Relaxed structures: TiTa2VS8

In TiTa2VS8, every V atom was replaced by Nb, Sn or W. Each began in the structure of TiTa2VS8, and the atoms and the lattice relaxed within its symmetry.

TiTa2VS8 (P2/m), spin-polarized, relaxed in BEEF-vdW (VASP):
{"group": "P2/m", "cell": {"a": 5.884, "b": 3.391, "c": 12.553, "beta": 90.03}, "sites": [["S", "2m", 0.3288, 0, 0.118], ["S", "2m", 0.3307, 0, 0.6195], ["S", "2n", 0.1619, 0.5, 0.8858], ["S", "2n", 0.1648, 0.5, 0.3833], ["Ta", "1e", 0.5, 0.5, 0], ["Ta", "1h", 0.5, 0.5, 0.5], ["Ti", "1c", 0, 0, 0.5], ["V", "1a", 0, 0, 0]]}

TiTa2VS8 (P2/m), spin-polarized, relaxed in r2SCAN+D3(BJ)-ATM (our DFT code):
{"group": "P2/m", "cell": {"a": 5.869, "b": 3.377, "c": 11.683, "beta": 90.09}, "sites": [["S", "2m", 0.3304, 0, 0.3732], ["S", "2m", 0.3305, 0, 0.8745], ["S", "2n", 0.1634, 0.5, 0.1216], ["S", "2n", 0.1653, 0.5, 0.624], ["Ta", "1e", 0.5, 0.5, 0], ["Ta", "1h", 0.5, 0.5, 0.5], ["Ti", "1c", 0, 0, 0.5], ["V", "1a", 0, 0, 0]]}

TiTa2VS8 (P2/m), spin-polarized, relaxed in HSE06+D3(BJ) (our DFT code):
{"group": "P2/m", "cell": {"a": 5.79, "b": 3.332, "c": 11.168, "beta": 90.23}, "sites": [["S", "2m", 0.3285, 0, 0.367], ["S", "2m", 0.3301, 0, 0.8682], ["S", "2n", 0.1641, 0.5, 0.6297], ["S", "2n", 0.1649, 0.5, 0.1279], ["Ta", "1e", 0.5, 0.5, 0], ["Ta", "1h", 0.5, 0.5, 0.5], ["Ti", "1c", 0, 0, 0.5], ["V", "1a", 0, 0, 0]]}

TiTa2VS8 (P2/m), spin-polarized, relaxed in LDA (SIESTA) (doubtful):
{"group": "P2/m", "cell": {"a": 5.666, "b": 3.272, "c": 11.154, "beta": 90.09}, "sites": [["S", "2m", 0.3243, 0, 0.8657], ["S", "2m", 0.3296, 0, 0.3641], ["S", "2n", 0.1579, 0.5, 0.1298], ["S", "2n", 0.1635, 0.5, 0.6327], ["Ta", "1e", 0.5, 0.5, 0], ["Ta", "1h", 0.5, 0.5, 0.5], ["Ti", "1c", 0, 0, 0.5], ["V", "1a", 0, 0, 0]]}

TiTa2NbS8 (P2/m), relaxed in rVV10 (our DFT code):
{"group": "P2/m", "cell": {"a": 5.921, "b": 3.416, "c": 11.787, "beta": 90.06}, "sites": [["Nb", "1a", 0, 0, 0], ["S", "2m", 0.3304, 0, 0.3724], ["S", "2m", 0.3353, 0, 0.8694], ["S", "2n", 0.1646, 0.5, 0.6248], ["S", "2n", 0.1691, 0.5, 0.1307], ["Ta", "1e", 0.5, 0.5, 0], ["Ta", "1h", 0.5, 0.5, 0.5], ["Ti", "1c", 0, 0, 0.5]]}

TiTa2NbS8 (P2/m), relaxed in r2SCAN+D3(BJ)-ATM (our DFT code):
{"group": "P2/m", "cell": {"a": 5.857, "b": 3.379, "c": 11.826, "beta": 90.05}, "sites": [["Nb", "1a", 0, 0, 0], ["S", "2m", 0.3307, 0, 0.3747], ["S", "2m", 0.3356, 0, 0.8719], ["S", "2n", 0.1648, 0.5, 0.6228], ["S", "2n", 0.1693, 0.5, 0.1283], ["Ta", "1e", 0.5, 0.5, 0], ["Ta", "1h", 0.5, 0.5, 0.5], ["Ti", "1c", 0, 0, 0.5]]}

TiTa2NbS8 (P2/m), relaxed in HSE06+D3(BJ) (our DFT code):
{"group": "P2/m", "cell": {"a": 5.74, "b": 3.311, "c": 11.284, "beta": 90.09}, "sites": [["Nb", "1a", 0, 0, 0], ["S", "2m", 0.3287, 0, 0.3676], ["S", "2m", 0.3347, 0, 0.8644], ["S", "2n", 0.1631, 0.5, 0.6295], ["S", "2n", 0.1683, 0.5, 0.1355], ["Ta", "1e", 0.5, 0.5, 0], ["Ta", "1h", 0.5, 0.5, 0.5], ["Ti", "1c", 0, 0, 0.5]]}

TiTa2SnS8 (P2/m), relaxed in rVV10 (our DFT code):
{"group": "P2/m", "cell": {"a": 6.27, "b": 3.506, "c": 11.624, "beta": 90.57}, "sites": [["S", "2m", 0.3334, 0, 0.6245], ["S", "2m", 0.3462, 0, 0.128], ["S", "2n", 0.1665, 0.5, 0.3787], ["S", "2n", 0.1883, 0.5, 0.8699], ["Sn", "1a", 0, 0, 0], ["Ta", "1e", 0.5, 0.5, 0], ["Ta", "1h", 0.5, 0.5, 0.5], ["Ti", "1c", 0, 0, 0.5]]}

TiTa2SnS8 (P2/m), relaxed in r2SCAN+D3(BJ)-ATM (our DFT code):
{"group": "P2/m", "cell": {"a": 6.17, "b": 3.456, "c": 11.738, "beta": 90.56}, "sites": [["S", "2m", 0.3332, 0, 0.6222], ["S", "2m", 0.3439, 0, 0.1249], ["S", "2n", 0.1667, 0.5, 0.3807], ["S", "2n", 0.1836, 0.5, 0.874], ["Sn", "1a", 0, 0, 0], ["Ta", "1e", 0.5, 0.5, 0], ["Ta", "1h", 0.5, 0.5, 0.5], ["Ti", "1c", 0, 0, 0.5]]}

TiTa2SnS8 (P2/m), relaxed in HSE06+D3(BJ) (our DFT code):
{"group": "P2/m", "cell": {"a": 6.066, "b": 3.389, "c": 11.239, "beta": 90.64}, "sites": [["S", "2m", 0.3301, 0, 0.6286], ["S", "2m", 0.3435, 0, 0.1318], ["S", "2n", 0.1646, 0.5, 0.3745], ["S", "2n", 0.1815, 0.5, 0.8679], ["Sn", "1a", 0, 0, 0], ["Ta", "1e", 0.5, 0.5, 0], ["Ta", "1h", 0.5, 0.5, 0.5], ["Ti", "1c", 0, 0, 0.5]]}

TiTa2WS8 (P2/m), unstable to distortion according to a learned potential, relaxed in rVV10 (our DFT code):
{"group": "P2/m", "cell": {"a": 5.863, "b": 3.383, "c": 11.794, "beta": 90.05}, "sites": [["S", "2m", 0.3298, 0, 0.3713], ["S", "2m", 0.3306, 0, 0.8696], ["S", "2n", 0.1626, 0.5, 0.1288], ["S", "2n", 0.1642, 0.5, 0.6258], ["Ta", "1e", 0.5, 0.5, 0], ["Ta", "1h", 0.5, 0.5, 0.5], ["Ti", "1c", 0, 0, 0.5], ["W", "1a", 0, 0, 0]]}

TiTa2WS8 (P2/m), unstable to distortion according to a learned potential, relaxed in BEEF-vdW (VASP):
{"group": "P2/m", "cell": {"a": 5.823, "b": 3.359, "c": 12.713, "beta": 90.09}, "sites": [["S", "2m", 0.3305, 0, 0.619], ["S", "2m", 0.3309, 0, 0.1206], ["S", "2n", 0.1618, 0.5, 0.8809], ["S", "2n", 0.1642, 0.5, 0.3836], ["Ta", "1e", 0.5, 0.5, 0], ["Ta", "1h", 0.5, 0.5, 0.5], ["Ti", "1c", 0, 0, 0.5], ["W", "1a", 0, 0, 0]]}

TiTa2WS8 (P2/m), unstable to distortion according to a learned potential, relaxed in r2SCAN+D3(BJ)-ATM (our DFT code):
{"group": "P2/m", "cell": {"a": 5.796, "b": 3.344, "c": 11.837, "beta": 90.06}, "sites": [["S", "2m", 0.3301, 0, 0.3736], ["S", "2m", 0.3305, 0, 0.8722], ["S", "2n", 0.1622, 0.5, 0.1261], ["S", "2n", 0.1646, 0.5, 0.6238], ["Ta", "1e", 0.5, 0.5, 0], ["Ta", "1h", 0.5, 0.5, 0.5], ["Ti", "1c", 0, 0, 0.5], ["W", "1a", 0, 0, 0]]}

TiTa2WS8 (P2/m), unstable to distortion according to a learned potential, relaxed in HSE06+D3(BJ) (our DFT code):
{"group": "P2/m", "cell": {"a": 5.673, "b": 3.277, "c": 11.289, "beta": 90.17}, "sites": [["S", "2m", 0.3281, 0, 0.3663], ["S", "2m", 0.3305, 0, 0.8641], ["S", "2n", 0.162, 0.5, 0.1336], ["S", "2n", 0.1632, 0.5, 0.6305], ["Ta", "1e", 0.5, 0.5, 0], ["Ta", "1h", 0.5, 0.5, 0.5], ["Ti", "1c", 0, 0, 0.5], ["W", "1a", 0, 0, 0]]}

TiTa2WS8 (P2/m), unstable to distortion according to a learned potential, relaxed in LDA (SIESTA):
{"group": "P2/m", "cell": {"a": 5.671, "b": 3.272, "c": 11.223, "beta": 90.08}, "sites": [["S", "2m", 0.3296, 0, 0.3651], ["S", "2m", 0.3304, 0, 0.8632], ["S", "2n", 0.163, 0.5, 0.1351], ["S", "2n", 0.1637, 0.5, 0.6321], ["Ta", "1e", 0.5, 0.5, 0], ["Ta", "1h", 0.5, 0.5, 0.5], ["Ti", "1c", 0, 0, 0.5], ["W", "1a", 0, 0, 0]]}

TiTa2SnS8 (P2/m), held on the lattice of TiTa2VS8, relaxed in r2SCAN+D3(BJ) (our DFT code):
{"group": "P2/m", "cell": {"a": 5.86, "b": 3.371, "c": 11.588, "beta": 90.08}, "sites": [["S", "2m", 0.3297, 0, 0.3723], ["S", "2m", 0.3411, 0, 0.869], ["S", "2n", 0.1656, 0.5, 0.6249], ["S", "2n", 0.1807, 0.5, 0.1321], ["Sn", "1a", 0, 0, 0], ["Ta", "1e", 0.5, 0.5, 0], ["Ta", "1h", 0.5, 0.5, 0.5], ["Ti", "1c", 0, 0, 0.5]]}

TiTa2SnS8 (P2/m), held on the lattice of TiTa2VS8, relaxed in rVV10 (our DFT code):
{"group": "P2/m", "cell": {"a": 5.908, "b": 3.406, "c": 11.656, "beta": 90.01}, "sites": [["S", "2m", 0.3298, 0, 0.6291], ["S", "2m", 0.344, 0, 0.1327], ["S", "2n", 0.1648, 0.5, 0.374], ["S", "2n", 0.1829, 0.5, 0.8652], ["Sn", "1a", 0, 0, 0], ["Ta", "1e", 0.5, 0.5, 0], ["Ta", "1h", 0.5, 0.5, 0.5], ["Ti", "1c", 0, 0, 0.5]]}

TiTa2SnS8 (P2/m), held on the lattice of TiTa2VS8, relaxed in r2SCAN+D3(BJ)-ATM (our DFT code):
{"group": "P2/m", "cell": {"a": 5.87, "b": 3.377, "c": 11.682, "beta": 90.11}, "sites": [["S", "2m", 0.3297, 0, 0.3733], ["S", "2m", 0.341, 0, 0.8702], ["S", "2n", 0.1658, 0.5, 0.6239], ["S", "2n", 0.1809, 0.5, 0.131], ["Sn", "1a", 0, 0, 0], ["Ta", "1e", 0.5, 0.5, 0], ["Ta", "1h", 0.5, 0.5, 0.5], ["Ti", "1c", 0, 0, 0.5]]}

TiTa2SnS8 (P2/m), held on the lattice of TiTa2VS8, relaxed in HSE06+D3(BJ) (our DFT code):
{"group": "P2/m", "cell": {"a": 5.792, "b": 3.333, "c": 11.16, "beta": 90.22}, "sites": [["S", "2m", 0.3274, 0, 0.3671], ["S", "2m", 0.3398, 0, 0.8634], ["S", "2n", 0.1648, 0.5, 0.6294], ["S", "2n", 0.1806, 0.5, 0.1368], ["Sn", "1a", 0, 0, 0], ["Ta", "1e", 0.5, 0.5, 0], ["Ta", "1h", 0.5, 0.5, 0.5], ["Ti", "1c", 0, 0, 0.5]]}
